Relaxed structures: Cd5ZnS6

In Cd5ZnS6, one S atom in 18 (site 1 of 3) was replaced by N or Br. All runs used one cell of 36 atoms, in which the atoms and the lattice relaxed.

Cd5ZnS6 (P31m), relaxed in r2SCAN (VASP):
{"group": "P31m", "cell": {"a": 7.112, "c": 6.688}, "sites": [["Cd", "2b", "1/3", "2/3", 0.501], ["Cd", "3c", 0, 0.6742, 0.9981], ["S", "1a", 0, 0, 0.1508], ["S", "2b", "1/3", "2/3", 0.1195], ["S", "3c", 0, 0.6874, 0.6168], ["Zn", "1a", 0, 0, 0.5013]]}

N substituting for S (site 1 of 3) in Cd5ZnS6 (P31m), 1 in 18, spin-polarized, relaxed in r2SCAN (VASP):
{"group": "R3", "cell": {"a": 12.207, "c": 19.934}, "sites": [["Cd", "3a", 0, 0, 0.1502], ["Cd", "3a", 0, 0, 0.5009], ["Cd", "3a", 0, 0, 0.8331], ["Cd", "9b", 0, 0.3349, 0.5005], ["Cd", "9b", 0.094, 0.8988, 0.0051], ["Cd", "9b", 0.1063, 0.5563, 0.3333], ["Cd", "9b", 0.1078, 0.8835, 0.331], ["N", "3a", 0, 0, 0.0404], ["S", "3a", 0, 0, 0.3737], ["S", "3a", 0, 0, 0.7059], ["S", "9b", 0.0018, 0.3384, 0.7059], ["S", "9b", 0.0022, 0.6712, 0.0499], ["S", "9b", 0.1016, 0.8767, 0.2037], ["S", "9b", 0.1035, 0.5622, 0.2057], ["S", "9b", 0.1035, 0.8761, 0.8757], ["Zn", "9b", 0.0008, 0.6652, 0.5006]]}

N substituting for S (site 1 of 3) in Cd5ZnS6 (P31m), 1 in 18, spin-polarized, relaxed in PBEsol (VASP):
{"group": "R3", "cell": {"a": 12.102, "c": 19.78}, "sites": [["Cd", "3a", 0, 0, 0.1665], ["Cd", "3a", 0, 0, 0.4833], ["Cd", "3a", 0, 0, 0.8343], ["Cd", "9b", 0.0002, 0.3353, 0.8337], ["Cd", "9b", 0.0941, 0.8989, 0.3381], ["Cd", "9b", 0.1063, 0.5563, 0.6669], ["Cd", "9b", 0.1081, 0.8839, 0.6642], ["N", "3a", 0, 0, 0.3736], ["S", "3a", 0, 0, 0.0395], ["S", "3a", 0, 0, 0.7072], ["S", "9b", 0.0018, 0.3386, 0.0394], ["S", "9b", 0.0021, 0.6639, 0.0496], ["S", "9b", 0.1019, 0.8776, 0.5371], ["S", "9b", 0.1034, 0.876, 0.2091], ["S", "9b", 0.1037, 0.5618, 0.5394], ["Zn", "9b", 0.0004, 0.6656, 0.8338]]}

Br substituting for S (site 1 of 3) in Cd5ZnS6 (P31m), 1 in 18, relaxed in r2SCAN (VASP):
{"group": "R3", "cell": {"a": 12.393, "c": 20.285}, "sites": [["Br", "3a", 0, 0, 0.374], ["Cd", "3a", 0, 0, 0.1663], ["Cd", "3a", 0, 0, 0.5172], ["Cd", "3a", 0, 0, 0.8313], ["Cd", "9b", 0.0004, 0.3324, 0.8336], ["Cd", "9b", 0.0834, 0.5458, 0.9948], ["Cd", "9b", 0.1062, 0.5563, 0.334], ["Cd", "9b", 0.1068, 0.8845, 0.9972], ["S", "3a", 0, 0, 0.0403], ["S", "3a", 0, 0, 0.7045], ["S", "9b", 0.0009, 0.6694, 0.0511], ["S", "9b", 0.0015, 0.3316, 0.0406], ["S", "9b", 0.1011, 0.561, 0.2068], ["S", "9b", 0.1035, 0.875, 0.8715], ["S", "9b", 0.104, 0.8749, 0.2046], ["Zn", "9b", 0.0003, 0.6676, 0.8339]]}

Br substituting for S (site 1 of 3) in Cd5ZnS6 (P31m), 1 in 18, relaxed in PBEsol (VASP):
{"group": "R3", "cell": {"a": 12.285, "c": 20.128}, "sites": [["Br", "3a", 0, 0, 0.3745], ["Cd", "3a", 0, 0, 0.1664], ["Cd", "3a", 0, 0, 0.5168], ["Cd", "3a", 0, 0, 0.8313], ["Cd", "9b", 0.0006, 0.3326, 0.8336], ["Cd", "9b", 0.0841, 0.5459, 0.9948], ["Cd", "9b", 0.1064, 0.5565, 0.334], ["Cd", "9b", 0.1068, 0.8847, 0.9971], ["S", "3a", 0, 0, 0.0405], ["S", "3a", 0, 0, 0.7047], ["S", "9b", 0.0009, 0.6695, 0.0508], ["S", "9b", 0.0013, 0.3312, 0.0407], ["S", "9b", 0.1013, 0.5605, 0.207], ["S", "9b", 0.1037, 0.8756, 0.8715], ["S", "9b", 0.1043, 0.8753, 0.2047], ["Zn", "9b", 0.0002, 0.6676, 0.8339]]}
